Tetragonal SrGeP2 from first principles

SrGeP2 was built from MgGeP2 (I-42d) by replacing Mg by Sr.

HSE06: hybrid DFT (VASP), gave the structure
r2SCAN: meta-GGA DFT (VASP), relaxed for itself
SevenNet-0+D3(BJ): machine-learned potential, relaxed for itself
GLLB-SC: DFT with a model potential (GPAW), at the HSE06 geometry

Computing times, on virtual CPUs of a shared Intel Xeon server
Method | k-points | One run
HSE06 (VASP) | 4×4×4 | not given
r2SCAN (VASP) | 6×6×6 | not given
GLLB-SC (GPAW) | 6×6×6 | 1.7 min on 2 CPUs
r2SCAN-L (VASP) | 6×6×6 | not given
DSH (VASP) | 3×3×3 | not given
SevenNet-0+D3(BJ) | n/a | under 1 s on 1 CPU
One run is the wall time to compute the 8-atom cell from scratch, at fixed geometry with those k-points, plus any analysis of its bands, orbitals and charges, which differs between methods. One run of DSH (VASP) leaves out the run for its permittivity. Semilocal runs correct the energies, forces and stresses of HSE06 (VASP) for a coarse k-mesh, and a single run's time leaves them out.

The cell's proportions changed by 63% as it relaxed. The formation energy's elemental references include orthorhombic P.

Property | HSE06 | r2SCAN | SevenNet-0+D3(BJ) | GLLB-SC
Band gap (eV) | 1.38 | 0.97 | n/a | 1.52
Formation energy (eV/atom) | −0.618 | −0.675 | −0.607 | n/a
Volume per atom (Å³) | 24.28 | 24.30 | 22.68 | n/a
Harmonic-mean electron mass (m_e) | n/a | 0.394 | n/a | 0.422
Harmonic-mean hole mass (m_e) | n/a | 0.36 | n/a | 0.39
Highest TO phonon at Γ (cm⁻¹) | n/a | n/a | 327 | n/a

In HSE06 the gap is indirect; the valence edge is mainly P p. PBEsol in the program Quantum ESPRESSO disagrees on the band gap, giving 0.48 eV.

At 0 K, PBEsol in the program Quantum ESPRESSO finds it unstable, with imaginary vibration at the zone centre (down to 59i cm⁻¹), though PBEsol in the program VASP finds no imaginary vibration at the zone centre.

The crystal is tetragonal (I-42d). Its primitive cell in POSCAR format:
SrGeP2
1.0
-3.4697 3.4697 4.0329
3.4697 -3.4697 4.0329
3.4697 3.4697 -4.0329
Sr P Ge
2 4 2
Direct
0.75 0.25 0.5
0 0 0
0.5416 0.625 0.4166
0.375 0.7916 0.9166
0.2084 0.125 0.5834
0.875 0.4584 0.0834
0.25 0.75 0.5
0.5 0.5 0

Ge has 4 P at 2.32 Å.